Relaxed structures: Fe4Co2SnSi

In Fe4Co2SnSi, one Fe atom in 16 (13-fold site) was replaced by Mn, Cu or Ru. All runs used one cell of 32 atoms, in which the atoms and the lattice relaxed.

Fe4Co2SnSi (P-4m2), spin-polarized, relaxed in r2SCAN+rVV10:
{"group": "P-4m2", "cell": {"a": 4.048, "c": 5.841}, "sites": [["Co", "2g", 0, 0.5, 0.7294], ["Fe", "1a", 0, 0, 0], ["Fe", "1c", 0.5, 0.5, 0.5], ["Fe", "2g", 0, 0.5, 0.2686], ["Si", "1d", 0, 0, 0.5], ["Sn", "1b", 0.5, 0.5, 0]]}

Mn substituting for Fe (13-fold site) in Fe4Co2SnSi (P-4m2), 1 in 16, spin-polarized, relaxed in r2SCAN:
32
Lattice="0 8.1271 0 -8.1407 0 0 4.0703 4.0636 5.8873" pbc="T T T"
Fe -4.07 4.066 0.008
Sn -6.07 6.095 0.007
Sn -2.071 6.095 0.007
Fe -4.07 8.125 0.008
Fe -4.07 2.032 1.563
Mn 0 2.032 1.648
Co -6.15 4.039 1.588
Co -1.991 4.039 1.588
Fe -4.07 6.095 1.585
Fe 0 6.095 1.56
Co -6.15 8.152 1.588
Co -1.991 8.152 1.588
Si -4.07 4.081 2.928
Fe -6.096 6.095 2.937
Fe -2.044 6.095 2.937
Si -4.07 8.11 2.928
Si 0 4.149 2.992
Si 0 8.042 2.992
Fe -6.023 10.159 2.975
Fe -2.118 10.159 2.975
Co 0 10.159 4.209
Fe -2.036 4.06 4.307
Fe 2.036 4.06 4.307
Co -4.07 6.095 4.309
Co 0 6.095 4.31
Fe -2.036 8.131 4.307
Fe 2.036 8.131 4.307
Co -4.07 10.159 4.323
Fe -4.07 8.164 5.84
Fe -4.07 12.153 5.84
Sn -2.028 6.095 5.866
Sn 2.028 6.095 5.866

Mn substituting for Fe (13-fold site) in Fe4Co2SnSi (P-4m2), 1 in 16, spin-polarized, relaxed in PBEsol:
32
Lattice="0 7.9643 0 -7.9673 0 0 3.9836 3.9821 5.8854" pbc="T T T"
Sn -5.975 5.973 0.001
Sn -1.992 5.973 0.001
Fe -3.984 1.991 1.604
Mn 0 1.991 1.604
Co -5.974 3.981 1.591
Co -1.993 3.981 1.591
Fe -3.984 5.973 1.593
Fe 0 5.973 1.589
Co -5.974 7.966 1.591
Co -1.993 7.966 1.591
Si -3.984 3.983 2.943
Si 0 3.987 2.944
Fe -1.99 5.973 2.943
Fe 1.99 5.973 2.943
Si -3.984 7.964 2.943
Si 0 7.959 2.944
Fe -1.993 9.955 2.945
Fe 1.993 9.955 2.945
Fe -1.994 3.98 4.291
Fe 1.994 3.98 4.291
Co -3.984 5.973 4.295
Co 0 5.973 4.291
Fe -1.994 7.966 4.291
Fe 1.994 7.966 4.291
Co -3.984 9.955 4.297
Co 0 9.955 4.294
Fe -3.984 3.982 5.88
Fe 0 3.982 5.882
Sn -1.987 5.973 5.883
Sn 1.987 5.973 5.883
Fe -3.984 7.964 5.88
Fe 0 7.965 5.882

Cu substituting for Fe (13-fold site) in Fe4Co2SnSi (P-4m2), 1 in 16, spin-polarized, relaxed in r2SCAN:
32
Lattice="0 8.1178 0 -8.1009 0 0 4.0504 4.0589 5.9036" pbc="T T T"
Sn -6.05 6.088 0.011
Sn -2.051 6.088 0.011
Fe -4.05 2.029 1.57
Co -6.11 4.04 1.597
Co -1.991 4.04 1.597
Fe -4.05 6.088 1.581
Fe 0 6.088 1.573
Co -6.11 8.136 1.597
Co -1.991 8.136 1.597
Cu 0 2.029 1.655
Si -4.05 4.082 2.916
Fe -6.081 6.088 2.942
Fe -2.02 6.088 2.942
Si -4.05 8.095 2.916
Si 0 4.121 2.996
Si 0 8.056 2.996
Fe -6.023 10.147 2.979
Fe -2.078 10.147 2.979
Fe -2.035 4.063 4.324
Fe 2.035 4.063 4.324
Co -4.05 6.088 4.29
Co 0 6.088 4.337
Fe -2.035 8.114 4.324
Fe 2.035 8.114 4.324
Co -4.05 10.147 4.321
Co 0 10.147 4.269
Fe -4.05 8.159 5.845
Fe -4.05 12.135 5.845
Fe 0 4.063 5.902
Sn -2.045 6.088 5.901
Sn 2.045 6.088 5.901
Fe 0 8.114 5.902

Cu substituting for Fe (13-fold site) in Fe4Co2SnSi (P-4m2), 1 in 16, spin-polarized, relaxed in PBEsol:
32
Lattice="0 7.9814 0 -7.9784 0 0 3.9892 3.9907 5.9049" pbc="T T T"
Fe -3.989 0.002 0.002
Fe -3.989 3.988 0.002
Fe -3.989 1.995 1.571
Co -6.001 3.987 1.596
Co -1.977 3.987 1.596
Fe -3.989 5.986 1.584
Fe 0 5.986 1.604
Co -6.001 7.985 1.596
Co -1.977 7.985 1.596
Cu 0 1.995 1.683
Si -3.989 3.997 2.932
Fe -5.987 5.986 2.947
Fe -1.992 5.986 2.947
Si -3.989 7.975 2.932
Si 0 4.038 2.988
Si 0 7.934 2.988
Fe -5.941 9.977 2.975
Fe -2.037 9.977 2.975
Fe -2 3.995 4.307
Fe 2 3.995 4.307
Co -3.989 5.986 4.256
Co 0 5.986 4.336
Fe -2 7.977 4.307
Fe 2 7.977 4.307
Co -3.989 9.977 4.293
Co 0 9.977 4.291
Fe -3.989 3.973 5.878
Sn -2.028 5.986 5.902
Sn 2.028 5.986 5.902
Fe -3.989 7.999 5.878
Sn -1.993 9.977 5.904
Sn 1.993 9.977 5.904

Ru substituting for Fe (13-fold site) in Fe4Co2SnSi (P-4m2), 1 in 16, spin-polarized, relaxed in r2SCAN:
32
Lattice="0 8.1421 0 -8.1593 0 0 4.0796 4.0711 5.8807" pbc="T T T"
Sn -6.097 6.107 0.015
Sn -2.063 6.107 0.015
Fe -4.08 2.036 1.588
Ru 0 2.036 1.582
Co -6.12 4.067 1.599
Co -2.039 4.067 1.599
Fe -4.08 6.107 1.589
Fe 0 6.107 1.569
Co -6.12 8.146 1.599
Co -2.039 8.146 1.599
Si -4.08 4.084 2.926
Si 0 4.09 2.949
Fe -6.113 6.107 2.937
Fe -2.047 6.107 2.937
Si -4.08 8.13 2.926
Si 0 8.123 2.949
Fe -6.061 10.178 2.972
Fe -2.099 10.178 2.972
Fe -2.041 4.067 4.299
Fe 2.041 4.067 4.299
Co -4.08 6.107 4.309
Co 0 6.107 4.265
Fe -2.041 8.146 4.299
Fe 2.041 8.146 4.299
Co -4.08 10.178 4.326
Co 0 10.178 4.299
Fe -4.08 4.033 5.826
Fe -4.08 8.18 5.826
Sn -2.002 6.107 5.861
Sn 2.002 6.107 5.861
Fe 0 8.144 5.88
Fe 0 12.211 5.88

Ru substituting for Fe (13-fold site) in Fe4Co2SnSi (P-4m2), 1 in 16, spin-polarized, relaxed in PBEsol:
32
Lattice="0 7.9878 0 -8.0111 0 0 4.0056 3.9939 5.905" pbc="T T T"
Sn -5.988 5.991 0.013
Sn -2.023 5.991 0.013
Fe -4.006 1.997 1.614
Ru 0 1.997 1.605
Co -6.001 3.989 1.599
Co -2.01 3.989 1.599
Fe -4.006 5.991 1.611
Fe 0 5.991 1.577
Co -6.001 7.993 1.599
Co -2.01 7.993 1.599
Si -4.006 4.005 2.949
Fe -6.01 5.991 2.948
Fe -2.001 5.991 2.948
Si -4.006 7.977 2.949
Si 0 4.029 2.967
Si 0 7.953 2.967
Fe -5.948 9.985 2.994
Fe -2.063 9.985 2.994
Fe -2.005 3.99 4.307
Fe 2.005 3.99 4.307
Co -4.006 5.991 4.322
Co 0 5.991 4.286
Fe -2.005 7.992 4.307
Fe 2.005 7.992 4.307
Co -4.006 9.985 4.343
Co 0 9.985 4.307
Fe -4.006 3.96 5.852
Fe 0 3.99 5.898
Sn -1.962 5.991 5.88
Sn 1.962 5.991 5.88
Fe -4.006 8.022 5.852
Fe 0 7.992 5.898

Ru substituting for Fe (13-fold site) in Fe4Co2SnSi (P-4m2), 1 in 16, spin-polarized, relaxed in r2SCAN+rVV10:
32
Lattice="0 8.1099 0 -8.129 0 0 4.0645 4.055 5.8664" pbc="T T T"
Fe -4.064 4.057 0
Sn -6.074 6.082 0.014
Sn -2.055 6.082 0.014
Fe -4.064 8.108 0
Fe -4.064 2.027 1.584
Ru 0 2.027 1.578
Co -6.097 4.051 1.591
Co -2.032 4.051 1.591
Fe -4.064 6.082 1.584
Fe 0 6.082 1.564
Co -6.097 8.114 1.591
Co -2.032 8.114 1.591
Si -4.064 4.068 2.92
Si 0 4.076 2.944
Fe -6.091 6.082 2.93
Fe -2.038 6.082 2.93
Si -4.064 8.097 2.92
Si 0 8.088 2.944
Fe -6.038 10.137 2.965
Fe -2.091 10.137 2.965
Fe -2.033 4.051 4.289
Fe 2.033 4.051 4.289
Co -4.064 6.082 4.302
Co 0 6.082 4.258
Fe -2.033 8.114 4.289
Fe 2.033 8.114 4.289
Co -4.064 10.137 4.317
Co 0 10.137 4.289
Sn -1.994 6.082 5.846
Sn 1.994 6.082 5.846
Fe -4.064 8.147 5.814
Fe -4.064 12.128 5.814
